Crystal record: NaSc2SbO6 (R3)

NaSc2SbO6 was modelled from NaSc2BiO6 (R3) by replacing Bi by Sb.

Method
PBEsol: plane-wave DFT (VASP), gave the structure
HSE06: hybrid DFT (VASP), relaxed for itself
SevenNet-0: machine-learned potential, relaxed for itself

Computing times, on virtual CPUs of a shared Intel Xeon server
Method | k-points | One run
PBEsol (VASP) | 5×5×5 | not given
r2SCAN (GPAW) | 5×5×5 | 9.5 min on 8 CPUs
HLE17 (VASP) | 5×5×5 | not given
DD-r2SCANH (VASP) | 3×3×3 | not given
HSE06 (VASP) | 3×3×3 | not given
SevenNet-0 | n/a | under 1 s on 1 CPU
One run is the wall time to compute the 10-atom cell from scratch, at fixed geometry with those k-points, plus any analysis of its bands, orbitals and charges, which differs between methods. One run of DD-r2SCANH (VASP) leaves out the run for its permittivity. Semilocal runs correct the energies, forces and stresses of HSE06 (VASP) for a coarse k-mesh, and a single run's time leaves them out.

Spin-orbit coupling is left out of the properties listed below, though the crystal holds Sb. The HSE06 k-mesh is coarse, which can put its gap about 0.05 eV off.

Properties
Property | PBEsol | HSE06 | SevenNet-0
Band gap (eV) | 3.37 | 5.31 | n/a
Formation energy (eV/atom) | −2.643 | −2.689 | −2.600
Volume per atom (Å³) | 12.18 | 12.21 | 12.54
Mean static permittivity | 13.4 | n/a | n/a
Bulk modulus (GPa) | 130 | n/a | 120
Harmonic-mean electron mass (m_e) | 0.642 | 0.615 | n/a

In PBEsol the gap is indirect; the valence edge is mainly O p. HLE17 in the program VASP disagrees on the harmonic-mean electron mass, giving 1.085 m_e.

Stability
At 0 K, PBEsol finds no imaginary vibration at the zone centre.

Structure
The crystal is trigonal (R3). Its primitive cell in fractional coordinates:
a, b, c = 5.756, 5.756, 5.756 Å; α, β, γ = 55.81°, 55.81°, 55.81°
O 0.7914 0.1377 0.4497
O 0.1377 0.4497 0.7914
O 0.4497 0.7914 0.1377
O 0.5716 0.3628 0.917
O 0.3628 0.917 0.5716
O 0.917 0.5716 0.3628
Na 0.0013 0.0013 0.0013
Sc 0.7266 0.7266 0.7266
Sc 0.2203 0.2203 0.2203
Sb 0.5241 0.5241 0.5241

Na has 6 O at 2.26 to 2.54 Å; Sc has 6 O at 2.02 to 2.24 Å; Sb has 6 O at 2.00 to 2.03 Å.